Relaxed structures: Sn3Ge3N8

In Sn3Ge3N8, every Sn atom was replaced by Si, Zr or Hf. Each began in the structure of Sn3Ge3N8, and the atoms and the lattice relaxed within its symmetry.

Hf3Ge3N8 (R3), relaxed in PBE (VASP):
{"group": "R3", "cell": {"a": 10.122, "c": 6.447}, "sites": [["Ge", "9b", 0.1638, 0.7062, 0.5752], ["Hf", "9b", 0.1711, 0.4499, 0.089], ["N", "3a", 0, 0, 0.4594], ["N", "3a", 0, 0, 0.9462], ["N", "9b", 0.1424, 0.7915, 0.8306], ["N", "9b", 0.1537, 0.3491, 0.3701]]}
